Trigonal Sc4AlGa3O12 from first principles

This crystal was built from InGaO3 (R32; itself made from In2O3 by substitution) by replacing In by Sc, then replacing 25% of the Ga by Al in an ordered pattern. Its cell repeats the parent's along one axis only, so it is a superlattice, whose gap and energy can be far from those of a well-mixed alloy.

How was it computed?
PBEsol: plane-wave DFT (VASP), gave the structure
r2SCAN0: hybrid DFT (VASP), at the PBEsol geometry

Computing times, on virtual CPUs of a shared server
Method | k-points | One run
PBEsol (VASP) | 4×4×4 | 3.3 min on 2 CPUs
rSCAN (VASP) | 4×4×4 | 5 min on 4 CPUs
r2SCAN0 (VASP) | 2×2×2 | 15 min on 4 CPUs
One run is the wall time to compute the 20-atom cell from scratch, at fixed geometry with those k-points, plus any analysis of its bands, orbitals and charges, which differs between methods.

What does the calculation predict?
Band gap (eV): PBEsol gives 3.97, r2SCAN0 gives 7.06
Formation energy (eV/atom): PBEsol gives −2.891
Volume per atom (Å³): PBEsol gives 10.52

In PBEsol the gap is nearly direct in this ordered cell; the valence edge is mainly O p; the conduction edge is mainly Sc d, Ga s and O s.

What is known of its stability?
At 0 K, the machine-learned potential SevenNet-l3i5 finds no imaginary vibration in a supercell of 80 atoms.

Where are the atoms?
{"space_group": "R3 (No. 146, hexagonal axes)", "abc_angstrom": [5.131, 5.131, 27.688], "angles": [90, 90, 120], "sites": [["O", "9b", 0.3523, 0.0176, 0.0827], ["O", "9b", 0.3274, 0.0122, 0.2507], ["O", "9b", 0.3311, 0.376, 0.1667], ["O", "9b", 0.6625, 0.0463, 0.3316], ["Al", "3a", 0, 0, 0.9497], ["Ga", "3a", 0, 0, 0.448], ["Ga", "3a", 0, 0, 0.5541], ["Ga", "3a", 0, 0, 0.0527], ["Sc", "3a", 0, 0, 0.8035], ["Sc", "3a", 0, 0, 0.303], ["Sc", "3a", 0, 0, 0.6961], ["Sc", "3a", 0, 0, 0.1978]]}